Relaxed structures: Fe2Co3

In Fe2Co3, every Co atom was replaced by Mn, Ni or Pd. Each began in the structure of Fe2Co3, and the atoms and the lattice relaxed within its symmetry.

Fe2Pd3 (I4/mmm), held on the lattice of Fe2Co3, spin-polarized, relaxed in PBE (VASP):
{"group": "I4/mmm", "cell": {"a": 2.835, "c": 14.157}, "sites": [["Fe", "4e", 0, 0, 0.4005], ["Pd", "2a", 0, 0, 0], ["Pd", "4e", 0, 0, 0.1926]]}
